Relaxed structures: NiAl

In NiAl, one Ni atom in 16 was replaced by Co or Pt. All runs used one cell of 32 atoms, in which the atoms and the lattice relaxed.

Pt substituting for Ni in NiAl (Pm-3m), 1 in 16, relaxed in PBE (VASP):
{"group": "Fm-3m", "cell": {"a": 11.626}, "sites": [["Al", "32f", 0.1245, 0.1245, 0.3755], ["Al", "32f", 0.1283, 0.1283, 0.1283], ["Ni", "4b", 0, 0, 0.5], ["Ni", "8c", 0.25, 0.25, 0.25], ["Ni", "24d", 0, 0.25, 0.25], ["Ni", "24e", 0, 0, 0.2496], ["Pt", "4a", 0, 0, 0]]}
